Relaxed structures: SnSSe

Superlattices of SnSSe and SnTeSe were built with (100) interfaces. Each has n planes of S and then n of Te, and n was varied. Indices refer to the conventional cell of the ordered crystal (C2/m). On the hexagonal axes of the simpler crystal in which S and Se aren't told apart, (100) is of the type {0001}. Each stands free: its atoms and lattice relaxed, so the two kinds of layer share one in-plane lattice. The two pure crystals are given unstrained, in the same structure.

SnTeSe (C2/m), relaxed in PBE+D3(BJ) (VASP):
{"group": "C2/m", "cell": {"a": 13.346, "b": 4.028, "c": 7.069, "beta": 119.54}, "sites": [["Se", "4i", 0.1151, 0.5, 0.9595], ["Sn", "4i", 0.2443, 0.5, 0.7583], ["Te", "4i", 0.0923, 0, 0.4266]]}
